Relaxed structures: AgCrTe2

Films of AgCrTe2 with (11-20) faces were cut to different thicknesses. Each has the bulk's composition, and bare surfaces. The in-plane lattice was held at the bulk's, and all atoms relaxed.

The (11-20) surface of AgCrTe2 (P-3m1), 4.2 Å film, spin-polarized, relaxed in PBEsol (VASP):
8
Lattice="6.0971 0 0 0 7.194 0 0 0 15.0839" pbc="T T F"
Te 1.342 1.798 6.163
Te 4.755 5.396 6.163
Cr 0 0 7.542
Ag 3.049 0 7.542
Cr 0 3.597 7.542
Ag 3.049 3.597 7.542
Te 4.755 1.799 8.921
Te 1.342 5.395 8.921

The (11-20) surface of AgCrTe2 (P-3m1), 6.3 Å film, spin-polarized, relaxed in PBEsol (VASP):
12
Lattice="6.0971 0 0 0 7.194 0 0 0 17.1679" pbc="T T F"
Te 1.335 1.34 6.431
Te 4.762 5.854 6.431
Ag 3.049 3.597 6.733
Cr 0 3.597 6.81
Cr 0 0 8.584
Ag 3.049 0 8.584
Te 4.701 2.269 8.584
Te 1.397 4.925 8.584
Cr 0 3.597 10.358
Ag 3.049 3.597 10.435
Te 1.335 1.34 10.737
Te 4.762 5.854 10.737

The (11-20) surface of AgCrTe2 (P-3m1), 8.3 Å film, spin-polarized, relaxed in PBEsol (VASP):
16
Lattice="6.0971 0 0 0 7.194 0 0 0 19.2518" pbc="T T F"
Te 1.249 1.454 6.313
Te 4.848 5.74 6.313
Ag 3.049 3.597 6.924
Cr 0 3.597 7.136
Ag 3.049 0 7.836
Cr 0 0 8.42
Te 4.646 2.297 8.843
Te 1.451 4.897 8.843
Te 1.451 1.3 10.408
Te 4.646 5.894 10.408
Cr 0 3.597 10.832
Ag 3.049 3.597 11.416
Cr 0 0 12.116
Ag 3.049 0 12.328
Te 4.848 2.143 12.939
Te 1.249 5.051 12.939
